Relaxed structures: Ca4AuAg2In

In Ca4AuAg2In, one Ca atom in 16 (14-fold site) was replaced by Y or La. All runs used one cell of 32 atoms, in which the atoms and the lattice relaxed.

Ca4AuAg2In (R-3m), relaxed in HSE06:
{"group": "R-3m", "cell": {"a": 5.298, "c": 25.852}, "sites": [["Ag", "6c", 0, 0, 0.2442], ["Au", "3a", 0, 0, 0], ["Ca", "6c", 0, 0, 0.1206], ["Ca", "6c", 0, 0, 0.3717], ["In", "3b", 0, 0, 0.5]]}

Ca4AuAg2In (R-3m), relaxed in HSE03:
{"group": "R-3m", "cell": {"a": 5.302, "c": 25.856}, "sites": [["Ag", "6c", 0, 0, 0.2442], ["Au", "3a", 0, 0, 0], ["Ca", "6c", 0, 0, 0.1206], ["Ca", "6c", 0, 0, 0.3716], ["In", "3b", 0, 0, 0.5]]}

Y substituting for Ca (14-fold site) in Ca4AuAg2In (R-3m), 1 in 16, relaxed in r2SCAN:
{"group": "R3m", "cell": {"a": 10.466, "c": 25.57}, "sites": [["Ag", "3a", 0, 0, 0.2523], ["Ag", "3a", 0, 0, 0.7448], ["Ag", "9b", 0.0081, 0.5041, 0.745], ["Ag", "9b", 0.1669, 0.3339, 0.5893], ["Au", "3a", 0, 0, 0.4997], ["Au", "9b", 0.1742, 0.3484, 0.8321], ["Ca", "3a", 0, 0, 0.3799], ["Ca", "3a", 0, 0, 0.6202], ["Ca", "3a", 0, 0, 0.8719], ["Ca", "9b", 0.0021, 0.501, 0.3796], ["Ca", "9b", 0.1669, 0.3338, 0.9533], ["Ca", "9b", 0.1672, 0.3344, 0.4623], ["Ca", "9b", 0.1674, 0.3347, 0.205], ["In", "3a", 0, 0, 0.0019], ["In", "9b", 0.0011, 0.5005, 0.0005], ["Y", "3a", 0, 0, 0.1278]]}

Y substituting for Ca (14-fold site) in Ca4AuAg2In (R-3m), 1 in 16, relaxed in PBEsol:
{"group": "R3m", "cell": {"a": 10.349, "c": 25.272}, "sites": [["Ag", "3a", 0, 0, 0.2522], ["Ag", "3a", 0, 0, 0.7444], ["Ag", "9b", 0.0083, 0.5041, 0.745], ["Ag", "9b", 0.167, 0.334, 0.5895], ["Au", "3a", 0, 0, 0.4997], ["Au", "9b", 0.1742, 0.3484, 0.8321], ["Ca", "3a", 0, 0, 0.3799], ["Ca", "3a", 0, 0, 0.62], ["Ca", "3a", 0, 0, 0.8716], ["Ca", "9b", 0.002, 0.501, 0.3797], ["Ca", "9b", 0.1669, 0.3339, 0.9533], ["Ca", "9b", 0.1671, 0.3342, 0.4625], ["Ca", "9b", 0.1674, 0.3349, 0.2049], ["In", "3a", 0, 0, 0.0018], ["In", "9b", 0.0009, 0.5005, 0.0005], ["Y", "3a", 0, 0, 0.128]]}

Y substituting for Ca (14-fold site) in Ca4AuAg2In (R-3m), 1 in 16, relaxed in HSE06:
{"group": "R3m", "cell": {"a": 10.58, "c": 25.841}, "sites": [["Ag", "3a", 0, 0, 0.2448], ["Ag", "3a", 0, 0, 0.7515], ["Ag", "9b", 0.009, 0.5045, 0.2453], ["Ag", "9b", 0.1668, 0.3336, 0.0891], ["Au", "3a", 0, 0, 0.9997], ["Au", "9b", 0.1756, 0.3512, 0.3319], ["Ca", "3a", 0, 0, 0.1208], ["Ca", "3a", 0, 0, 0.3725], ["Ca", "3a", 0, 0, 0.879], ["Ca", "9b", 0.0018, 0.5009, 0.8792], ["Ca", "9b", 0.167, 0.334, 0.454], ["Ca", "9b", 0.167, 0.3341, 0.7054], ["Ca", "9b", 0.1672, 0.3343, 0.9619], ["In", "3a", 0, 0, 0.5025], ["In", "9b", 0.0009, 0.5005, 0.5005], ["Y", "3a", 0, 0, 0.6273]]}

Y substituting for Ca (14-fold site) in Ca4AuAg2In (R-3m), 1 in 16, relaxed in HSE03:
{"group": "R3m", "cell": {"a": 10.587, "c": 25.846}, "sites": [["Ag", "3a", 0, 0, 0.2448], ["Ag", "3a", 0, 0, 0.7515], ["Ag", "9b", 0.0089, 0.5044, 0.2454], ["Ag", "9b", 0.1669, 0.3337, 0.0891], ["Au", "3a", 0, 0, 0.9997], ["Au", "9b", 0.1755, 0.351, 0.3319], ["Ca", "3a", 0, 0, 0.1207], ["Ca", "3a", 0, 0, 0.3724], ["Ca", "3a", 0, 0, 0.8791], ["Ca", "9b", 0.0018, 0.5009, 0.8793], ["Ca", "9b", 0.167, 0.3339, 0.4539], ["Ca", "9b", 0.1671, 0.3341, 0.7053], ["Ca", "9b", 0.1671, 0.3343, 0.962], ["In", "3a", 0, 0, 0.5025], ["In", "9b", 0.0009, 0.5004, 0.5005], ["Y", "3a", 0, 0, 0.6274]]}

La substituting for Ca (14-fold site) in Ca4AuAg2In (R-3m), 1 in 16, relaxed in r2SCAN:
{"group": "R3m", "cell": {"a": 10.494, "c": 25.715}, "sites": [["Ag", "3a", 0, 0, 0.2429], ["Ag", "3a", 0, 0, 0.7545], ["Ag", "9b", 0.0005, 0.5002, 0.2444], ["Ag", "9b", 0.1673, 0.3345, 0.0899], ["Au", "3a", 0, 0, 0.9995], ["Au", "9b", 0.0013, 0.5006, 0.0006], ["Ca", "3a", 0, 0, 0.1196], ["Ca", "3a", 0, 0, 0.6287], ["Ca", "3a", 0, 0, 0.8794], ["Ca", "9b", 0.0036, 0.5018, 0.6279], ["Ca", "9b", 0.1667, 0.3334, 0.2134], ["Ca", "9b", 0.1668, 0.3336, 0.7048], ["Ca", "9b", 0.1683, 0.3365, 0.4541], ["In", "3a", 0, 0, 0.4999], ["In", "9b", 0.1671, 0.3342, 0.8331], ["La", "3a", 0, 0, 0.3707]]}

La substituting for Ca (14-fold site) in Ca4AuAg2In (R-3m), 1 in 16, relaxed in PBEsol:
{"group": "R3m", "cell": {"a": 10.377, "c": 25.386}, "sites": [["Ag", "3a", 0, 0, 0.2572], ["Ag", "3a", 0, 0, 0.745], ["Ag", "9b", 0.0019, 0.501, 0.7435], ["Ag", "9b", 0.1669, 0.3338, 0.5891], ["Au", "3a", 0, 0, 0.5005], ["Au", "9b", 0.1677, 0.3354, 0.8327], ["Ca", "3a", 0, 0, 0.3806], ["Ca", "3a", 0, 0, 0.6204], ["Ca", "3a", 0, 0, 0.871], ["Ca", "9b", 0.0001, 0.5, 0.6199], ["Ca", "9b", 0.0004, 0.5002, 0.1287], ["Ca", "9b", 0.0029, 0.5014, 0.3793], ["Ca", "9b", 0.1683, 0.3365, 0.2052], ["In", "3a", 0, 0, 0.0001], ["In", "9b", 0.0011, 0.5005, 0.0002], ["La", "3a", 0, 0, 0.1295]]}

La substituting for Ca (14-fold site) in Ca4AuAg2In (R-3m), 1 in 16, relaxed in HSE06:
{"group": "R3m", "cell": {"a": 10.608, "c": 25.989}, "sites": [["Ag", "3a", 0, 0, 0.2438], ["Ag", "3a", 0, 0, 0.7545], ["Ag", "9b", 0.0002, 0.5001, 0.2445], ["Ag", "9b", 0.1676, 0.3352, 0.0896], ["Au", "3a", 0, 0, 0.9996], ["Au", "9b", 0.0037, 0.5019, 0.0008], ["Ca", "3a", 0, 0, 0.1204], ["Ca", "3a", 0, 0, 0.6281], ["Ca", "3a", 0, 0, 0.8789], ["Ca", "9b", 0.0001, 0.5, 0.8795], ["Ca", "9b", 0.0029, 0.5014, 0.6275], ["Ca", "9b", 0.1668, 0.3336, 0.7052], ["Ca", "9b", 0.1681, 0.3363, 0.4545], ["In", "3a", 0, 0, 0.4992], ["In", "9b", 0.1669, 0.3337, 0.8331], ["La", "3a", 0, 0, 0.3714]]}

La substituting for Ca (14-fold site) in Ca4AuAg2In (R-3m), 1 in 16, relaxed in HSE03:
{"group": "R3m", "cell": {"a": 10.615, "c": 25.989}, "sites": [["Ag", "3a", 0, 0, 0.2455], ["Ag", "3a", 0, 0, 0.7562], ["Ag", "9b", 0.0017, 0.5009, 0.2438], ["Ag", "9b", 0.1668, 0.3337, 0.0888], ["Au", "3a", 0, 0, 0.0003], ["Au", "9b", 0.1685, 0.337, 0.3326], ["Ca", "3a", 0, 0, 0.121], ["Ca", "3a", 0, 0, 0.3718], ["Ca", "3a", 0, 0, 0.8796], ["Ca", "9b", 0.0003, 0.5001, 0.6282], ["Ca", "9b", 0.0029, 0.5014, 0.8789], ["Ca", "9b", 0.1667, 0.3334, 0.4538], ["Ca", "9b", 0.1681, 0.3363, 0.7057], ["In", "3a", 0, 0, 0.5006], ["In", "9b", 0.0005, 0.5002, 0.5002], ["La", "3a", 0, 0, 0.6286]]}
